Relaxed structures: MgYAuPb

Biaxial strain was applied to MgYAuPb in the (001) plane. Positive strain is tensile. The atoms and the rest of the lattice relaxed, so that the only stress is the imposed one.

MgYAuPb (F-43m), -1% biaxial strain in the (001) plane, relaxed in PBE (GPAW):
{"group": "I-4m2", "cell": {"a": 5.061, "c": 7.344}, "sites": [["Au", "2c", 0, 0.5, 0.25], ["Mg", "2b", 0, 0, 0.5], ["Pb", "2d", 0, 0.5, 0.75], ["Y", "2a", 0, 0, 0]]}

MgYAuPb (F-43m), +1% biaxial strain in the (001) plane, relaxed in PBE (GPAW):
{"group": "I-4m2", "cell": {"a": 5.163, "c": 7.126}, "sites": [["Au", "2c", 0, 0.5, 0.25], ["Mg", "2b", 0, 0, 0.5], ["Pb", "2d", 0, 0.5, 0.75], ["Y", "2a", 0, 0, 0]]}

MgYAuPb (F-43m), +2% biaxial strain in the (001) plane, relaxed in PBE (GPAW):
{"group": "I-4m2", "cell": {"a": 5.214, "c": 7.072}, "sites": [["Au", "2c", 0, 0.5, 0.25], ["Mg", "2b", 0, 0, 0.5], ["Pb", "2d", 0, 0.5, 0.75], ["Y", "2a", 0, 0, 0]]}

MgYAuPb (F-43m), +2% biaxial strain in the (001) plane, other dimensions held, relaxed in PBE (GPAW):
{"group": "I-4m2", "cell": {"a": 5.214, "c": 7.229}, "sites": [["Au", "2c", 0, 0.5, 0.25], ["Mg", "2b", 0, 0, 0.5], ["Pb", "2d", 0, 0.5, 0.75], ["Y", "2a", 0, 0, 0]]}
